Crystal record: Ta3NbRu5Co (Cm)

Ta3NbRu5Co was modelled from Nb4Ru5Co (C2/m) by replacing 75% of the Nb by Ta in an ordered pattern.

Method
Structure relaxed by r2SCAN in our DFT code. Also run on that structure: the hybrid HSE06 (our DFT code). Relaxed separately: PBEsol (our DFT code).

Computing times, on virtual CPUs of a shared AMD EPYC server
Method | k-points | One run
r2SCAN (our DFT code) | 7×7×6 | 2.9 min on 1 CPU
r2SCAN (VASP) | 7×7×6 | not given
PBEsol (our DFT code) | 7×7×6 | 94 s on 1 CPU
r2SCAN (our DFT code, second run) | 7×7×6 | 3.6 min on 2 CPUs
HSE06 (our DFT code) | 7×7×6 | 2.2 min on 8 CPUs
One run is the wall time to compute the 10-atom cell from scratch, at fixed geometry with those k-points, plus any analysis of its bands, orbitals and charges, which differs between methods.

The properties listed below are for a state with no moment on Co. HSE06 tends to make a metal's bands too wide and its moments too large, so a GGA is often nearer to measurement. The density of states is a broadened average over interpolated bands, and can be 20% or more from the value at the Fermi level itself.

Structure
The crystal is monoclinic (Cm). Its primitive cell in JSON:
{"lattice_angstrom": [[7.104, -2.1018, -0.0053], [7.104, 2.1018, -0.0053], [-1.8421, 0.0, 5.0288]], "species": ["Co", "Nb", "Ta", "Ta", "Ta", "Ru", "Ru", "Ru", "Ru", "Ru"], "fractional": [[0.9997, 0.9997, 0.0001], [0.1942, 0.1942, 0.128], [0.8051, 0.8051, 0.871], [0.4172, 0.4172, 0.6591], [0.5824, 0.5824, 0.3416], [0.0002, 0.0002, 0.4993], [0.2047, 0.2047, 0.6228], [0.796, 0.796, 0.3775], [0.3865, 0.3865, 0.1392], [0.6139, 0.6139, 0.8614]]}

Stability
At 0 K, the machine-learned potential PET-OMat-S finds no imaginary vibration in a supercell of 80 atoms. Its r2SCAN energy of mixing from Nb4Ru5Co and Ta4Ru5Co in the C2/m structure is +4 meV/atom.

Properties
Property | r2SCAN | HSE06 | PBEsol
Formation energy (eV/atom) | −0.302 | n/a | −0.271
Volume per atom (Å³) | 15.01 | n/a | 14.78
Density of states within 0.4 eV of E_F (states/eV per atom) | 0.54 | 0.29 | 0.61

It has no band gap in r2SCAN. It has none in HSE06 either.